Computed properties of TiWN (I41md)

This crystal was built from TiMoN (I41md; itself made from Ti2N by substitution) by replacing Mo by W.

How was it computed?
The geometry is from PBEsol (420 eV cutoff) under symmetry constraints. Values from the machine-learned potential PET-OMat-S follow a separate relaxation.

Computing times, on virtual CPUs of a shared Intel Xeon (Granite Rapids) server
Method | k-points | One run
PBEsol | 12×12×12 | 1.7 min on 1 CPU
r2SCAN | 12×12×12 | 3.1 min on 1 CPU
PET-OMat-S | n/a | under 1 s on 1 CPU
One run is the wall time to compute the 6-atom cell from scratch, at fixed geometry with those k-points, plus any analysis of its bands, orbitals and charges, which differs between methods.

The plasma energy is the unscreened one, from the bands' slopes on the Fermi surface, which was sampled on a fine grid of its own, and not on the k-mesh. It is not the plasmon's energy, which is shifted by transitions between bands. Among metals that have been measured, Drude fits to optical data mostly come within 10% of such values for simple and noble metals. They are up to about 40% lower for transition metals and their compounds, and lower still for strongly correlated ones. The mean over directions is a root mean square. Spin-orbit coupling can matter with W: in tests on metals with 5d elements, it lowered the plasma energy by 5% typically and 17% at most. The resistivity is only the part that phonons cause in a perfect, ordered crystal, by the Boltzmann equation with harmonic phonons and no thermal expansion. In tests, half of 39 compounds measured 1.2 to 2 times PBEsol's, in part from their defects. A third measured more, carbides often several times as much, and a few somewhat less. Spin-orbit coupling is left out, and can matter with W: in tests with Ta, W, Re, Ir and Pt, leaving it out put the resistivity 4 to 36% low. The mean over directions is the inverse of the mean conductivity, and is near a polycrystal's value.

Where are the atoms?
The crystal is tetragonal (I41md). Its primitive cell in POSCAR format:
TiWN
1.0
-2.1043 2.1043 3.9722
2.1043 -2.1043 3.9722
2.1043 2.1043 -3.9722
N Ti W
2 2 2
Direct
0.5006 0.0006 0.5
0.7506 0.7506 0
0.7602 0.2602 0.5
0.0102 0.0102 0
0.2392 0.7392 0.5
0.4892 0.4892 0

What is known of its stability?
At 0 K, PBEsol finds no imaginary vibration in a supercell of 162 atoms.

What does the calculation predict?
Formation energy (eV/atom): PBEsol gives −0.893, PET-OMat-S gives −0.755
Volume per atom (Å³): PBEsol gives 11.73, PET-OMat-S gives 12.32
Resistivity from phonons at 300 K (mean over directions), in μΩ cm: PBEsol gives 40.1
Drude plasma energy (mean over directions), in eV: PBEsol gives 3.58

It has no band gap in PBEsol, and the states at the Fermi level are mainly Ti d and W d.